Relaxed structures: BiSbSe3

Biaxial strain was applied to a sheet of BiSbSe3 in its plane. Positive strain is tensile. Only the atoms relaxed in the strained cells.

A sheet of BiSbSe3, +1.2% biaxial strain in its plane, relaxed in PBEsol (VASP):
10
Lattice="4.0996 0 0 0 7.1181 0 0 0 19.9704" pbc="T T F"
Se 2.05 1.27 6.597
Se 0 4.653 6.557
Sb 0 2.386 8.131
Bi 2.05 5.926 8.089
Se 0 0 9.985
Se 2.05 3.559 9.985
Sb 0 4.732 11.84
Bi 2.05 1.192 11.882
Se 0 2.465 13.414
Se 2.05 5.848 13.374

A sheet of BiSbSe3, +2.4% biaxial strain in its plane, relaxed in PBEsol (VASP):
10
Lattice="4.1482 0 0 0 7.2025 0 0 0 19.9704" pbc="T T F"
Se 2.074 1.285 6.64
Se 0 4.708 6.601
Bi 2.074 5.996 8.11
Sb 0 2.415 8.151
Se 0 0 9.985
Se 2.074 3.601 9.985
Sb 0 4.787 11.819
Bi 2.074 1.207 11.861
Se 2.074 5.917 13.33
Se 0 2.494 13.369

A sheet of BiSbSe3, +4.8% biaxial strain in its plane, relaxed in PBEsol (VASP):
10
Lattice="4.2455 0 0 0 7.3713 0 0 0 19.9704" pbc="T T F"
Se 2.123 1.314 6.728
Se 0 4.818 6.693
Sb 0 2.472 8.191
Bi 2.123 6.133 8.152
Se 0 0 9.985
Se 2.123 3.686 9.985
Bi 2.123 1.238 11.819
Sb 0 4.9 11.78
Se 2.123 6.058 13.242
Se 0 2.553 13.278
